Computed properties of Ag2CdSnTe2SSe (P1)

Ag2CdSnTe2SSe was built from Ag2CdSnS3Se (Cm) by replacing 66.7% of the S by Te in an ordered pattern.

How was it computed?
Structure relaxed by HSE06 in the program VASP. Also run on that structure: mBJ (VASP). Relaxed separately: r2SCAN (VASP).

Computing times, on virtual CPUs of a shared Intel Xeon server
Method | k-points | One run
HSE06 (VASP) | 2×2×2 | 9.5 min on 1 CPU
r2SCAN (VASP) | 5×5×4 | 4.4 min on 2 CPUs
mBJ (VASP) | 5×5×4 | 5.8 min on 1 CPU
TASK (VASP) | 5×5×4 | 33 min on 1 CPU
M06-2X (VASP) | 3×3×2 | 3.8 min on 6 CPUs
One run is the wall time to compute the 8-atom cell from scratch, at fixed geometry with those k-points, plus any analysis of its bands, orbitals and charges, which differs between methods. Semilocal runs correct the energies, forces and stresses of HSE06 (VASP) for a coarse k-mesh, and a single run's time leaves them out.

Spin-orbit coupling is left out of the properties listed below, though the crystal holds Te. The formation energy's elemental references include the S8 molecule. Optical values are for the mean permittivity over polarisations, from direct transitions, broadened by 0.1 eV or more, and lack excitons, local fields and phonons. They have a k-mesh of their own (8×8×6), which can leave them a few per cent off. For HSE06 they come from its own bands, often on a coarser mesh. The onset of absorption is not the band gap. In tests on known crystals, it was typically 23% too low in PBEsol and 8% too low in r2SCAN, but 9% too high with the hybrid HSE06. In tests on transparent crystals, the index at 589 nm was typically 11% too high in PBEsol and 6% too high in r2SCAN, and 3 or 4% off with the hybrid HSE06. The HSE06 k-mesh is coarse, which can put its gap about 0.1 eV off.

Where are the atoms?
The crystal is triclinic (P1). Its primitive cell in extended XYZ format, in Å:
8
Lattice="4.3718 -4.3273 -0.06 4.3812 4.3368 -0.0008 -4.3863 0.0376 6.3579" pbc="T T T"
Te -0.06 0.007 1.597
Te 2.181 -2.223 4.897
S 2.18 2.279 4.697
Se 4.436 0.008 1.691
Ag -0.227 -1.992 6.315
Ag 4.621 2.071 -0.009
Cd 2.253 0.12 3.259
Sn 2.126 4.255 3.264

What does the calculation predict?
Band gap (eV): HSE06 gives 0.82, r2SCAN gives 0.27, mBJ gives 0.72
Formation energy (eV/atom): HSE06 gives −0.373, r2SCAN gives −0.340
Volume per atom (Å³): HSE06 gives 29.99, r2SCAN gives 29.79
Onset of strong absorption (10 per μm), in eV: HSE06 gives 2.08, r2SCAN gives 1.51, mBJ gives 1.82
Reflectance at 589 nm (%): HSE06 gives 25.2, r2SCAN gives 26.1, mBJ gives 24.5

In HSE06 the valence edge is mainly Te p and Ag d. M06-2X typically makes a semiconductor's gap 2.3 eV too wide. The hybrid M06-2X in the program VASP disagrees on the band gap, giving 3.28 eV.

What is known of its stability?
Its HSE06 energy of mixing from Ag2CdSnS3Se and Ag2CdSnTe3Se in the Cm structure is +8 meV/atom.